Relaxed structures: Sr2Ni2Si5Ge

Hydrostatic pressure was applied to Sr2Ni2Si5Ge. The atoms and the lattice relaxed at each pressure.

Sr2Ni2Si5Ge (Amm2), relaxed in BEEF-vdW (VASP):
{"group": "Amm2", "cell": {"a": 5.971, "b": 5.975, "c": 9.929}, "sites": [["Ge", "2a", 0, 0, 0.4029], ["Ni", "2a", 0, 0, 0.6505], ["Ni", "2b", 0.5, 0, 0.145], ["Si", "2b", 0.5, 0, 0.9037], ["Si", "8f", 0.2583, 0.2424, 0.7502], ["Sr", "2a", 0, 0, 0.0028], ["Sr", "2b", 0.5, 0, 0.4968]]}

Sr2Ni2Si5Ge (Amm2), relaxed in r2SCAN+rVV10 (our DFT code):
{"group": "Amm2", "cell": {"a": 5.906, "b": 5.916, "c": 9.833}, "sites": [["Ge", "2a", 0, 0, 0.4051], ["Ni", "2a", 0, 0, 0.6507], ["Ni", "2b", 0.5, 0, 0.1458], ["Si", "2b", 0.5, 0, 0.9053], ["Si", "8f", 0.2567, 0.2439, 0.7495], ["Sr", "2a", 0, 0, 0.0015], ["Sr", "2b", 0.5, 0, 0.4963]]}

Sr2Ni2Si5Ge (Amm2), relaxed in HSE06 (our DFT code):
{"group": "Amm2", "cell": {"a": 5.904, "b": 5.912, "c": 9.871}, "sites": [["Ge", "2a", 0, 0, 0.4047], ["Ni", "2a", 0, 0, 0.6513], ["Ni", "2b", 0.5, 0, 0.1464], ["Si", "2b", 0.5, 0, 0.9051], ["Si", "8f", 0.2565, 0.2442, 0.7493], ["Sr", "2a", 0, 0, 0.0013], ["Sr", "2b", 0.5, 0, 0.4964]]}

Sr2Ni2Si5Ge (Amm2), relaxed in optB88-vdW (CP2K):
{"group": "Amm2", "cell": {"a": 6.016, "b": 6.013, "c": 9.871}, "sites": [["Ge", "2a", 0, 0, 0.4054], ["Ni", "2a", 0, 0, 0.6532], ["Ni", "2b", 0.5, 0, 0.1456], ["Si", "2b", 0.5, 0, 0.9041], ["Si", "8f", 0.2574, 0.2435, 0.749], ["Sr", "2a", 0, 0, 0.0022], ["Sr", "2b", 0.5, 0, 0.496]]}

Sr2Ni2Si5Ge (Amm2), at 2 GPa, relaxed in r2SCAN (our DFT code):
{"group": "Amm2", "cell": {"a": 5.882, "b": 5.892, "c": 9.804}, "sites": [["Ge", "2a", 0, 0, 0.4049], ["Ni", "2a", 0, 0, 0.6504], ["Ni", "2b", 0.5, 0, 0.1456], ["Si", "2b", 0.5, 0, 0.9053], ["Si", "8f", 0.2569, 0.2437, 0.7496], ["Sr", "2a", 0, 0, 0.0017], ["Sr", "2b", 0.5, 0, 0.4965]]}

Sr2Ni2Si5Ge (Amm2), at 2 GPa, relaxed in PBEsol (our DFT code):
{"group": "Amm2", "cell": {"a": 5.849, "b": 5.856, "c": 9.713}, "sites": [["Ge", "2a", 0, 0, 0.4063], ["Ni", "2a", 0, 0, 0.6499], ["Ni", "2b", 0.5, 0, 0.1452], ["Si", "2b", 0.5, 0, 0.9069], ["Si", "8f", 0.2564, 0.2443, 0.7494], ["Sr", "2a", 0, 0, 0.0007], ["Sr", "2b", 0.5, 0, 0.4961]]}

Sr2Ni2Si5Ge (Amm2), at 2 GPa, relaxed in BEEF-vdW (VASP):
{"group": "Amm2", "cell": {"a": 5.925, "b": 5.928, "c": 9.862}, "sites": [["Ge", "2a", 0, 0, 0.4031], ["Ni", "2a", 0, 0, 0.6498], ["Ni", "2b", 0.5, 0, 0.1444], ["Si", "2b", 0.5, 0, 0.9041], ["Si", "8f", 0.2581, 0.2427, 0.7504], ["Sr", "2a", 0, 0, 0.0029], ["Sr", "2b", 0.5, 0, 0.497]]}

Sr2Ni2Si5Ge (Amm2), at 2 GPa, relaxed in r2SCAN+rVV10 (our DFT code):
{"group": "Amm2", "cell": {"a": 5.864, "b": 5.876, "c": 9.775}, "sites": [["Ge", "2a", 0, 0, 0.4052], ["Ni", "2a", 0, 0, 0.6501], ["Ni", "2b", 0.5, 0, 0.1453], ["Si", "2b", 0.5, 0, 0.9056], ["Si", "8f", 0.2566, 0.244, 0.7496], ["Sr", "2a", 0, 0, 0.0016], ["Sr", "2b", 0.5, 0, 0.4965]]}

Sr2Ni2Si5Ge (Amm2), at 2 GPa, relaxed in HSE06 (our DFT code):
{"group": "Amm2", "cell": {"a": 5.862, "b": 5.872, "c": 9.806}, "sites": [["Ge", "2a", 0, 0, 0.405], ["Ni", "2a", 0, 0, 0.6507], ["Ni", "2b", 0.5, 0, 0.1458], ["Si", "2b", 0.5, 0, 0.9056], ["Si", "8f", 0.2564, 0.2444, 0.7494], ["Sr", "2a", 0, 0, 0.0013], ["Sr", "2b", 0.5, 0, 0.4966]]}

Sr2Ni2Si5Ge (Amm2), at 4 GPa, relaxed in r2SCAN (our DFT code):
{"group": "Amm2", "cell": {"a": 5.843, "b": 5.853, "c": 9.749}, "sites": [["Ge", "2a", 0, 0, 0.405], ["Ni", "2a", 0, 0, 0.6498], ["Ni", "2b", 0.5, 0, 0.1451], ["Si", "2b", 0.5, 0, 0.9056], ["Si", "8f", 0.2567, 0.2438, 0.7497], ["Sr", "2a", 0, 0, 0.0017], ["Sr", "2b", 0.5, 0, 0.4966]]}

Sr2Ni2Si5Ge (Amm2), at 4 GPa, relaxed in PBEsol (our DFT code):
{"group": "Amm2", "cell": {"a": 5.811, "b": 5.819, "c": 9.662}, "sites": [["Ge", "2a", 0, 0, 0.4063], ["Ni", "2a", 0, 0, 0.6494], ["Ni", "2b", 0.5, 0, 0.1448], ["Si", "2b", 0.5, 0, 0.9071], ["Si", "8f", 0.2563, 0.2444, 0.7495], ["Sr", "2a", 0, 0, 0.0007], ["Sr", "2b", 0.5, 0, 0.4962]]}

Sr2Ni2Si5Ge (Amm2), at 4 GPa, relaxed in BEEF-vdW (VASP):
{"group": "Amm2", "cell": {"a": 5.882, "b": 5.887, "c": 9.802}, "sites": [["Ge", "2a", 0, 0, 0.4032], ["Ni", "2a", 0, 0, 0.6491], ["Ni", "2b", 0.5, 0, 0.1439], ["Si", "2b", 0.5, 0, 0.9044], ["Si", "8f", 0.2579, 0.2429, 0.7505], ["Sr", "2a", 0, 0, 0.0029], ["Sr", "2b", 0.5, 0, 0.4972]]}

Sr2Ni2Si5Ge (Amm2), at 4 GPa, relaxed in r2SCAN+rVV10 (our DFT code):
{"group": "Amm2", "cell": {"a": 5.826, "b": 5.838, "c": 9.723}, "sites": [["Ge", "2a", 0, 0, 0.4053], ["Ni", "2a", 0, 0, 0.6495], ["Ni", "2b", 0.5, 0, 0.1448], ["Si", "2b", 0.5, 0, 0.9059], ["Si", "8f", 0.2565, 0.2441, 0.7497], ["Sr", "2a", 0, 0, 0.0016], ["Sr", "2b", 0.5, 0, 0.4967]]}

Sr2Ni2Si5Ge (Amm2), at 4 GPa, relaxed in HSE06 (our DFT code):
{"group": "Amm2", "cell": {"a": 5.824, "b": 5.835, "c": 9.749}, "sites": [["Ge", "2a", 0, 0, 0.4052], ["Ni", "2a", 0, 0, 0.6501], ["Ni", "2b", 0.5, 0, 0.1453], ["Si", "2b", 0.5, 0, 0.9059], ["Si", "8f", 0.2563, 0.2445, 0.7495], ["Sr", "2a", 0, 0, 0.0013], ["Sr", "2b", 0.5, 0, 0.4967]]}

Sr2Ni2Si5Ge (Amm2), at 6 GPa, relaxed in r2SCAN (our DFT code):
{"group": "Amm2", "cell": {"a": 5.807, "b": 5.818, "c": 9.699}, "sites": [["Ge", "2a", 0, 0, 0.4051], ["Ni", "2a", 0, 0, 0.6493], ["Ni", "2b", 0.5, 0, 0.1447], ["Si", "2b", 0.5, 0, 0.9058], ["Si", "8f", 0.2567, 0.2439, 0.7498], ["Sr", "2a", 0, 0, 0.0018], ["Sr", "2b", 0.5, 0, 0.4968]]}

Sr2Ni2Si5Ge (Amm2), at 6 GPa, relaxed in PBEsol (our DFT code):
{"group": "Amm2", "cell": {"a": 5.776, "b": 5.784, "c": 9.615}, "sites": [["Ge", "2a", 0, 0, 0.4064], ["Ni", "2a", 0, 0, 0.649], ["Ni", "2b", 0.5, 0, 0.1444], ["Si", "2b", 0.5, 0, 0.9073], ["Si", "8f", 0.2562, 0.2445, 0.7496], ["Sr", "2a", 0, 0, 0.0008], ["Sr", "2b", 0.5, 0, 0.4964]]}

Sr2Ni2Si5Ge (Amm2), at 6 GPa, relaxed in BEEF-vdW (VASP):
{"group": "Amm2", "cell": {"a": 5.842, "b": 5.848, "c": 9.749}, "sites": [["Ge", "2a", 0, 0, 0.4033], ["Ni", "2a", 0, 0, 0.6486], ["Ni", "2b", 0.5, 0, 0.1435], ["Si", "2b", 0.5, 0, 0.9047], ["Si", "8f", 0.2577, 0.2431, 0.7506], ["Sr", "2a", 0, 0, 0.0029], ["Sr", "2b", 0.5, 0, 0.4974]]}

Sr2Ni2Si5Ge (Amm2), at 6 GPa, relaxed in r2SCAN+rVV10 (our DFT code):
{"group": "Amm2", "cell": {"a": 5.79, "b": 5.803, "c": 9.675}, "sites": [["Ge", "2a", 0, 0, 0.4054], ["Ni", "2a", 0, 0, 0.649], ["Ni", "2b", 0.5, 0, 0.1444], ["Si", "2b", 0.5, 0, 0.9061], ["Si", "8f", 0.2565, 0.2442, 0.7498], ["Sr", "2a", 0, 0, 0.0017], ["Sr", "2b", 0.5, 0, 0.4968]]}

Sr2Ni2Si5Ge (Amm2), at 6 GPa, relaxed in HSE06 (our DFT code):
{"group": "Amm2", "cell": {"a": 5.789, "b": 5.801, "c": 9.697}, "sites": [["Ge", "2a", 0, 0, 0.4054], ["Ni", "2a", 0, 0, 0.6496], ["Ni", "2b", 0.5, 0, 0.1448], ["Si", "2b", 0.5, 0, 0.9062], ["Si", "8f", 0.2562, 0.2446, 0.7496], ["Sr", "2a", 0, 0, 0.0013], ["Sr", "2b", 0.5, 0, 0.4968]]}

Sr2Ni2Si5Ge (Amm2), at 6 GPa, relaxed in optB88-vdW (CP2K):
{"group": "Amm2", "cell": {"a": 5.882, "b": 5.883, "c": 9.695}, "sites": [["Ge", "2a", 0, 0, 0.4051], ["Ni", "2a", 0, 0, 0.6506], ["Ni", "2b", 0.5, 0, 0.1445], ["Si", "2b", 0.5, 0, 0.9051], ["Si", "8f", 0.2571, 0.2437, 0.7495], ["Sr", "2a", 0, 0, 0.0024], ["Sr", "2b", 0.5, 0, 0.4968]]}
